Crystal record: In4Al2N3As3 (Cm)

In4Al2N3As3 was built from In4Al2N3P3 (Cm; itself made from In2AlN3 by substitution) by replacing P by As.

PBE: plane-wave DFT (VASP), gave the structure
SevenNet-l3i5: machine-learned potential, relaxed for itself

Computing times, on virtual CPUs of a shared server
Method | k-points | One run
PBE (VASP) | 6×6×6 | 2.6 min on 6 CPUs
SevenNet-l3i5 | n/a | under 1 s on 1 CPU
One run is the wall time to compute the 12-atom cell from scratch, at fixed geometry with those k-points, plus any analysis of its bands, orbitals and charges, which differs between methods.

The density of states is a broadened average over interpolated bands, and can be 20% or more from the value at the Fermi level itself.

The crystal is monoclinic (Cm). Its primitive cell in extended XYZ format, in Å:
12
Lattice="-5.6867 -3.289 -0.0013 5.6867 -3.289 -0.0013 0 0.0118 6.4323" pbc="T T T"
N 1.683 -1.203 4.014
N -1.683 -1.203 4.014
N 0 -4.09 4.187
Al 0 -2.181 3.628
Al 0 -4.248 6.047
As -1.736 -5.404 0.816
As 1.736 -5.404 0.816
As 0 -2.396 1.118
In 3.782 -2.185 3.51
In -3.782 -2.185 3.51
In 1.809 -1.155 6.213
In -1.809 -1.155 6.213

At 0 K, SevenNet-l3i5 finds no imaginary vibration at the zone centre.

Property | PBE | SevenNet-l3i5
Formation energy (eV/atom) | −0.083 | −0.109
Volume per atom (Å³) | 20.05 | 19.81
Bulk modulus (GPa) | n/a | 65
Density of states within 0.4 eV of E_F (states/eV per atom) | 0.20 | n/a

It has no band gap in PBE. Local-orbital LDA in the program CP2K disagrees on the formation energy, giving −0.232 eV/atom.